Relaxed structures from a DFT study of Fe on Al's site in AlN (P63mc)

They can include metastable forms, forms that only their symmetry keeps from distorting, and reference structures, such as a clean host or a free molecule. Many lattices were held, and may come from another functional.

A supercell with the defect (35 Al, 1 Fe and 36 N atoms, charge -1, net moment 4 μB), relaxed in r2SCAN:
72
Lattice="9.3154 0 0 4.6577 8.0673 0 0 0 9.952" pbc="T T T"
Al 3.106 1.788 0.007
Al 6.211 1.788 0.01
Al 4.663 4.485 0.007
Al 7.781 4.481 0.003
Al 10.864 4.485 0.007
Al 6.218 7.187 0.003
Al 9.316 7.172 -0.001
Al 12.417 7.174 0.01
N 3.1 1.79 1.912
N 6.201 1.789 1.914
N 4.655 4.48 1.907
N 7.759 4.481 1.909
N 10.863 4.477 1.912
N 6.208 7.167 1.909
N 9.312 7.168 1.904
N 12.413 7.163 1.914
N 9.298 1.782 2.063
Al 1.538 0.897 2.499
Al 4.653 0.895 2.493
Al 7.758 0.893 2.514
Al 3.101 3.583 2.491
Al 6.213 3.583 2.492
Al 9.309 3.572 2.499
Al 4.657 6.278 2.492
Al 7.761 6.274 2.489
Al 10.864 6.271 2.493
N 1.569 0.89 4.409
N 4.659 0.895 4.392
N 7.746 0.888 4.417
N 3.11 3.589 4.39
N 6.211 3.588 4.391
N 9.318 3.604 4.409
N 4.659 6.275 4.391
N 7.767 6.278 4.389
N 10.867 6.277 4.392
Al 3.108 1.793 4.983
Al 6.205 1.793 4.988
Al 9.314 1.792 4.96
Al 4.658 4.482 4.985
Al 7.762 4.485 4.984
Al 10.869 4.484 4.983
Al 6.212 7.169 4.984
Al 9.315 7.171 4.987
Al 12.418 7.167 4.988
N 3.113 1.799 6.87
N 6.202 1.797 6.877
N 9.313 1.791 6.869
N 4.657 4.481 6.883
N 7.752 4.484 6.871
N 10.878 4.485 6.87
N 6.207 7.159 6.871
N 9.314 7.169 6.887
N 12.42 7.161 6.877
Al 1.559 0.895 7.469
Al 4.658 0.901 7.484
Al 7.761 0.895 7.478
Al 3.105 3.586 7.475
Al 6.213 3.586 7.476
Al 9.318 3.592 7.47
Al 4.659 6.277 7.476
Al 7.76 6.273 7.483
Al 10.872 6.272 7.484
N 1.666 0.849 9.319
N 7.661 0.839 9.338
N 9.331 3.709 9.319
N 4.663 0.904 9.377
N 3.116 3.592 9.374
N 6.215 3.59 9.373
N 4.663 6.278 9.373
N 7.762 6.275 9.375
N 10.877 6.276 9.377
Fe 9.304 1.785 9.947

A supercell with the defect (95 Al, 1 Fe and 96 N atoms, charge -1, net moment 4 μB), relaxed in r2SCAN:
192
Lattice="12.4205 0 0 6.2102 10.7565 0 0 0 14.928" pbc="T T T"
Al 3.111 1.788 0.012
Al 6.21 1.795 0.013
Al 9.31 1.789 0.009
Al 4.652 4.482 0.009
Al 7.762 4.483 0.009
Al 10.869 4.489 0.009
Al 13.959 4.483 0.006
Al 6.208 7.176 0.009
Al 9.313 7.17 0.012
Al 12.419 7.166 0.005
Al 15.525 7.171 0.011
Al 7.77 9.857 0.012
Al 10.865 9.861 0.006
Al 13.976 9.863 0.005
Al 17.07 9.872 0.005
N 3.115 1.791 1.917
N 6.212 1.794 1.913
N 9.314 1.792 1.914
N 4.657 4.482 1.911
N 7.762 4.481 1.911
N 10.867 4.482 1.914
N 13.976 4.485 1.911
N 6.21 7.171 1.911
N 9.315 7.167 1.913
N 12.42 7.17 1.909
N 15.526 7.17 1.912
N 7.769 9.851 1.917
N 10.869 9.859 1.91
N 13.973 9.86 1.908
N 17.076 9.855 1.91
N 12.435 1.784 2.065
Al 1.558 0.893 2.513
Al 4.661 0.896 2.498
Al 7.767 0.897 2.496
Al 10.88 0.897 2.498
Al 3.101 3.582 2.495
Al 6.211 3.586 2.496
Al 9.321 3.582 2.495
Al 12.426 3.574 2.497
Al 4.658 6.275 2.496
Al 7.763 6.274 2.496
Al 10.869 6.27 2.496
Al 13.973 6.272 2.494
Al 6.211 8.969 2.495
Al 9.317 8.961 2.497
Al 12.422 8.963 2.492
Al 15.528 8.965 2.494
N 1.574 0.885 4.42
N 4.664 0.895 4.399
N 7.761 0.896 4.397
N 10.853 0.887 4.412
N 3.107 3.586 4.399
N 6.211 3.586 4.397
N 9.315 3.586 4.399
N 12.422 3.604 4.412
N 4.659 6.275 4.396
N 7.763 6.275 4.397
N 10.868 6.277 4.397
N 13.975 6.278 4.396
N 6.211 8.963 4.399
N 9.32 8.96 4.399
N 12.422 8.963 4.394
N 15.525 8.961 4.396
Al 12.422 1.792 4.948
Al 3.111 1.791 4.988
Al 6.212 1.792 4.984
Al 9.314 1.791 4.985
Al 4.657 4.482 4.983
Al 7.763 4.481 4.983
Al 10.869 4.484 4.985
Al 13.973 4.484 4.985
Al 6.21 7.171 4.983
Al 9.316 7.17 4.983
Al 12.421 7.171 4.982
Al 15.526 7.171 4.982
Al 7.767 9.856 4.988
Al 10.87 9.859 4.984
Al 13.974 9.859 4.982
Al 17.076 9.859 4.985
N 3.11 1.794 6.887
N 6.21 1.793 6.883
N 9.311 1.794 6.884
N 12.421 1.792 6.866
N 4.659 4.483 6.882
N 7.76 4.483 6.881
N 10.864 4.484 6.884
N 13.976 4.484 6.885
N 6.21 7.168 6.882
N 9.314 7.17 6.883
N 12.42 7.172 6.881
N 15.526 7.17 6.882
N 7.764 9.854 6.886
N 10.869 9.859 6.883
N 13.972 9.859 6.881
N 17.077 9.855 6.885
Al 1.55 0.898 7.461
Al 4.659 0.896 7.473
Al 7.762 0.896 7.471
Al 10.871 0.898 7.461
Al 3.107 3.586 7.471
Al 6.21 3.586 7.472
Al 9.314 3.586 7.469
Al 12.421 3.582 7.461
Al 4.658 6.275 7.472
Al 7.762 6.275 7.472
Al 10.868 6.275 7.471
Al 13.973 6.275 7.472
Al 6.21 8.962 7.471
Al 9.316 8.963 7.473
Al 12.421 8.963 7.474
Al 15.525 8.963 7.472
N 1.552 0.897 9.361
N 4.659 0.895 9.369
N 7.76 0.895 9.367
N 10.868 0.898 9.36
N 3.108 3.587 9.365
N 6.21 3.586 9.37
N 9.312 3.588 9.362
N 12.42 3.586 9.36
N 4.658 6.275 9.37
N 7.762 6.276 9.37
N 10.868 6.278 9.367
N 13.973 6.278 9.367
N 6.211 8.962 9.365
N 9.318 8.964 9.369
N 12.421 8.964 9.372
N 15.523 8.964 9.367
Al 3.104 1.793 9.957
Al 6.21 1.793 9.963
Al 9.314 1.795 9.953
Al 12.42 1.793 9.962
Al 4.656 4.482 9.963
Al 7.763 4.482 9.963
Al 10.866 4.482 9.953
Al 13.973 4.481 9.954
Al 6.21 7.172 9.963
Al 9.315 7.171 9.963
Al 12.42 7.17 9.964
Al 15.524 7.172 9.963
Al 7.762 9.861 9.957
Al 10.867 9.861 9.965
Al 13.973 9.861 9.964
Al 17.078 9.861 9.954
N 3.108 1.796 11.846
N 9.306 1.799 11.84
N 10.857 4.486 11.84
N 13.979 4.485 11.842
N 7.761 9.855 11.846
N 17.078 9.853 11.842
N 6.208 1.794 11.857
N 12.42 1.793 11.855
N 4.657 4.483 11.86
N 7.759 4.483 11.859
N 6.209 7.17 11.859
N 9.313 7.171 11.857
N 12.419 7.17 11.861
N 15.524 7.171 11.857
N 10.866 9.86 11.862
N 13.972 9.861 11.861
Al 3.1 3.584 12.449
Al 9.317 3.585 12.448
Al 6.209 8.969 12.449
Al 1.557 0.894 12.461
Al 4.654 0.9 12.455
Al 7.765 0.901 12.454
Al 10.858 0.894 12.452
Al 6.209 3.586 12.452
Al 12.418 3.595 12.453
Al 4.656 6.276 12.451
Al 7.762 6.276 12.452
Al 10.865 6.27 12.454
Al 13.973 6.27 12.454
Al 9.311 8.965 12.455
Al 12.42 8.964 12.455
Al 15.529 8.966 12.454
N 1.666 0.831 14.319
N 10.75 0.844 14.3
N 7.744 0.901 14.35
N 3.106 3.588 14.348
N 9.308 3.591 14.347
N 12.408 3.716 14.3
N 4.659 6.275 14.35
N 10.855 6.29 14.349
N 13.982 6.287 14.349
N 6.209 8.963 14.348
N 15.521 8.951 14.349
N 4.675 0.899 14.351
N 6.208 3.59 14.35
N 7.759 6.276 14.35
N 9.322 8.948 14.351
N 12.421 8.964 14.351
Fe 12.433 1.784 14.923

A supercell with the defect (35 Al, 1 Fe and 36 N atoms, charge -1, net moment 4 μB), relaxed in HSE06 with r2SCAN's correction to the forces for the k-mesh:
72
Lattice="9.3133 0 0 4.6567 8.0656 0 0 0 9.9491" pbc="T T T"
Al 3.103 1.783 0.003
Al 6.212 1.783 0.003
Fe 9.315 1.794 0.021
Al 4.657 4.481 0.005
Al 7.772 4.484 0.003
Al 10.856 4.484 0.003
Al 6.216 7.178 0.003
Al 12.411 7.177 0.003
N 3.102 1.789 1.91
N 6.204 1.789 1.911
N 4.654 4.479 1.906
N 7.758 4.48 1.91
N 10.863 4.479 1.91
N 6.207 7.166 1.91
N 9.311 7.167 1.903
N 12.414 7.166 1.911
N 9.309 1.789 2.071
Al 1.548 0.897 2.509
Al 4.656 0.896 2.489
Al 7.762 0.897 2.51
Al 3.101 3.583 2.489
Al 6.211 3.583 2.489
Al 9.312 3.58 2.509
Al 4.656 6.276 2.489
Al 7.761 6.273 2.489
Al 10.865 6.272 2.489
N 1.57 0.889 4.413
N 4.659 0.896 4.389
N 7.747 0.889 4.414
N 3.109 3.588 4.388
N 6.209 3.588 4.388
N 9.316 3.605 4.413
N 4.659 6.273 4.388
N 7.766 6.277 4.388
N 10.866 6.277 4.389
Al 3.109 1.793 4.983
Al 6.204 1.793 4.984
Al 9.313 1.792 4.962
Al 4.657 4.481 4.982
Al 7.759 4.485 4.984
Al 10.868 4.485 4.984
Al 6.211 7.166 4.984
Al 9.313 7.17 4.985
Al 12.416 7.165 4.984
N 3.111 1.797 6.87
N 6.198 1.797 6.871
N 9.311 1.79 6.869
N 4.654 4.479 6.88
N 7.748 4.483 6.87
N 10.874 4.483 6.87
N 6.205 7.156 6.87
N 9.311 7.167 6.884
N 12.417 7.156 6.871
Al 1.558 0.892 7.47
Al 4.656 0.9 7.481
Al 7.756 0.893 7.472
Al 3.103 3.584 7.473
Al 6.21 3.584 7.473
Al 9.313 3.592 7.47
Al 4.656 6.275 7.473
Al 7.757 6.271 7.481
Al 10.869 6.271 7.481
N 1.665 0.836 9.32
N 7.656 0.836 9.323
N 9.316 3.713 9.32
N 4.66 0.903 9.373
N 3.109 3.588 9.371
N 6.21 3.588 9.371
N 4.659 6.273 9.371
N 7.76 6.274 9.373
N 10.872 6.274 9.373
Al 9.314 7.17 9.947

A supercell with the defect (35 Al, 1 Fe and 36 N atoms, charge -1, net moment 4 μB), relaxed in PBEsol with r2SCAN's correction to the forces for the k-mesh:
72
Lattice="9.3391 0 0 4.6695 8.0879 0 0 0 9.9644" pbc="T T T"
Al 3.11 1.795 0.008
Al 6.231 1.796 0.01
Fe 9.334 1.795 0.012
Al 4.675 4.497 0.006
Al 7.801 4.488 0.002
Al 10.892 4.492 0.007
Al 6.23 7.208 0.002
Al 9.34 7.19 -0.001
Al 12.453 7.195 0.009
N 3.107 1.794 1.916
N 6.215 1.793 1.917
N 4.666 4.491 1.912
N 7.777 4.492 1.911
N 10.891 4.488 1.916
N 6.223 7.183 1.911
N 9.335 7.186 1.908
N 12.444 7.18 1.917
N 9.32 1.785 2.049
Al 1.542 0.898 2.495
Al 4.664 0.897 2.495
Al 7.776 0.894 2.511
Al 3.109 3.592 2.494
Al 6.228 3.591 2.495
Al 9.331 3.581 2.495
Al 4.668 6.294 2.494
Al 7.781 6.289 2.491
Al 10.892 6.286 2.495
N 1.573 0.893 4.41
N 4.671 0.898 4.399
N 7.767 0.89 4.418
N 3.118 3.598 4.397
N 6.227 3.597 4.398
N 9.342 3.613 4.41
N 4.671 6.292 4.398
N 7.787 6.294 4.395
N 10.895 6.294 4.399
Al 3.115 1.797 4.988
Al 6.222 1.797 4.994
Al 9.338 1.797 4.959
Al 4.67 4.494 4.99
Al 7.782 4.496 4.988
Al 10.897 4.495 4.988
Al 6.228 7.188 4.988
Al 9.338 7.189 4.993
Al 12.449 7.186 4.994
N 3.119 1.802 6.881
N 6.219 1.8 6.889
N 9.336 1.795 6.869
N 4.668 4.492 6.892
N 7.772 4.495 6.881
N 10.904 4.495 6.881
N 6.223 7.179 6.882
N 9.337 7.187 6.898
N 12.452 7.181 6.889
Al 1.558 0.9 7.478
Al 4.669 0.903 7.494
Al 7.786 0.901 7.49
Al 3.113 3.595 7.484
Al 6.229 3.595 7.484
Al 9.341 3.595 7.478
Al 4.671 6.293 7.484
Al 7.779 6.289 7.492
Al 10.9 6.288 7.494
N 1.653 0.862 9.338
N 9.355 3.698 9.337
N 4.675 0.908 9.391
N 7.7 0.853 9.359
N 3.124 3.602 9.386
N 6.231 3.601 9.386
N 4.676 6.293 9.386
N 7.782 6.291 9.388
N 10.905 6.292 9.391
